Computed properties of Nb8Ni2AlSi (P422)

Nb8Ni2AlSi was derived from Nb4NiSi (P4/mcc) by replacing 50% of the Si by Sn in an ordered pattern, then replacing Sn by Al.

VASP relaxed the cell in PBEsol, with PBE PAW potentials (Al, Si, Ni, Nb_sv), a 450 eV cutoff, Gaussian smearing of 0.1 eV. A copy was also relaxed with the machine-learned potential PET-OMat-S.

Computing times, on virtual CPUs of a shared server
Method | k-points | One run
PBEsol (VASP) | 6×6×7 | 3.1 min on 2 CPUs
PET-OMat-S | n/a | under 1 s on 1 CPU
One run is the wall time to compute the 12-atom cell from scratch, at fixed geometry with those k-points, plus any analysis of its bands, orbitals and charges, which differs between methods.

The density of states is a broadened average over interpolated bands, and can be 20% or more from the value at the Fermi level itself. The properties listed below are for a state with no moment on Ni.

The crystal is tetragonal (P422). Its primitive cell in POSCAR format:
Nb8Ni2AlSi
1.0
0 -4.3867 4.3867
0 4.3867 4.3867
-4.9406 0 0
Al Si Ni Nb
1 1 2 8
Direct
0.5 0.5 0.75
0.5 0.5 0.25
0 0 0.75
0 0 0.25
0.3354 0.1484 0.4973
0.6646 0.8516 0.4973
0.1484 0.6646 0.4973
0.8516 0.3354 0.4973
0.3354 0.8516 0.0027
0.8516 0.6646 0.0027
0.1484 0.3354 0.0027
0.6646 0.1484 0.0027

Method | Formation energy (eV/atom) | Volume per atom (Å³) | Bulk modulus (GPa) | Density of states within 0.4 eV of E_F (states/eV per atom)
PBEsol | −0.282 | 15.85 | n/a | 0.88
PET-OMat-S | −0.259 | 16.48 | 176 | n/a

It has no band gap in PBEsol, and the states at the Fermi level are mainly Nb d.

At 0 K, PET-OMat-S finds no imaginary vibration in a supercell of 24 atoms.